Relaxed structures: LaCu2Ge2

One point defect at a time was put into LaCu2Ge2: Ge vacancy; La vacancy. The perfect cell has 25 atoms. Its lattice was held, and the atoms relaxed.

A neutral Ge vacancy in LaCu2Ge2 (I4/mmm), 25-atom cell, relaxed in PBEsol (Quantum ESPRESSO):
{"group": "I4", "cell": {"a": 9.325, "c": 10.067}, "sites": [["Cu", "4b", 0, 0.5, 0.0483], ["Cu", "8c", 0.0884, 0.807, 0.0527], ["Cu", "8c", 0.0886, 0.8172, 0.5459], ["Ge", "2a", 0, 0, 0.1984], ["Ge", "8c", 0.103, 0.2988, 0.6701], ["Ge", "8c", 0.1107, 0.3008, 0.9275], ["La", "2a", 0, 0, 0.8017], ["La", "8c", 0.0991, 0.303, 0.2984]]}

A neutral La vacancy in LaCu2Ge2 (I4/mmm), 25-atom cell, relaxed in PBEsol (Quantum ESPRESSO):
{"group": "I4/m", "cell": {"a": 9.325, "c": 10.067}, "sites": [["Cu", "4d", 0, 0.5, 0.25], ["Cu", "16i", 0.0994, 0.8003, 0.2517], ["Ge", "4e", 0, 0, 0.3758], ["Ge", "16i", 0.0984, 0.2972, 0.1254], ["La", "8h", 0.1018, 0.3015, 0.5]]}
